Hexagonal Cr2InC from first principles

This crystal was modelled from V2GaC (P63/mmc) by replacing Ga by In, then replacing V by Cr.

How was it computed?
We optimised the atoms and lattice with plane-wave PBEsol in Quantum ESPRESSO, keeping the symmetry. For comparison we relaxed it with the machine-learned potential PET-OMat-S and r2SCAN (VASP).

Computing times, on virtual CPUs of a shared AMD EPYC server
Method | k-points | One run
PBEsol (Quantum ESPRESSO) | 13×13×3 | 3.3 min on 8 CPUs
r2SCAN (VASP) | 13×13×3 | not given
PET-OMat-S | n/a | under 1 s on 1 CPU
PBEsol+DMFT (w2dynamics) | 18×18×4 | not given
One run is the wall time to compute the 8-atom cell from scratch, at fixed geometry with those k-points, plus any analysis of its bands, orbitals and charges, which differs between methods. DMFT's k-points and times are for primitive cells, which can have fewer atoms, and one run covers its bands and all the iterations of its loop.

The formation energy's elemental references include diamond-cubic C. The density of states is a broadened average over interpolated bands, and can be 20% or more from the value at the Fermi level itself. The spins were started parallel, and another order may lie lower. A review of the runs doubts the volume per atom, spin moment per atom, density of states and formation energy from r2SCAN (VASP), as the run may have ended in a false, metastable or unconverged electronic or spin state.

What does the calculation predict?
Property | PBEsol | PET-OMat-S | r2SCAN
Formation energy (eV/atom) | −0.021 | 0.004 | n/a
Spin moment per atom (μB) | 0.33 | n/a | 0.76
Volume per atom (Å³) | 12.26 | 12.86 | n/a
Bulk modulus (GPa) | n/a | 112 | n/a
Density of states at E_F (states/eV per atom) | 1.03 | n/a | 0.35

It has no band gap in PBEsol, and the states at the Fermi level are mainly Cr d. Dynamical mean-field theory (PBEsol+DMFT in w2dynamics; U = 4.5 eV and J = 0.7 eV on Cr d) describes the paramagnet at 600 K. Such results depend on U and J. The paramagnet is a Fermi liquid. It has a mass enhancement of 1.5 and no large unscreened d moment.

What is known of its stability?
At 0 K, PET-OMat-S finds no imaginary vibration in a supercell of 32 atoms.

Where are the atoms?
data_Cr2InC
_symmetry_space_group_name_H-M 'P63/mmc'
_symmetry_Int_Tables_number 194
_cell_length_a 2.955
_cell_length_b 2.955
_cell_length_c 12.965
_cell_angle_alpha 90
_cell_angle_beta 90
_cell_angle_gamma 120
loop_
_atom_site_label
_atom_site_fract_x
_atom_site_fract_y
_atom_site_fract_z
C1 0 0 0
Cr1 0.6667 0.3333 0.0754
In1 0.3333 0.6667 0.25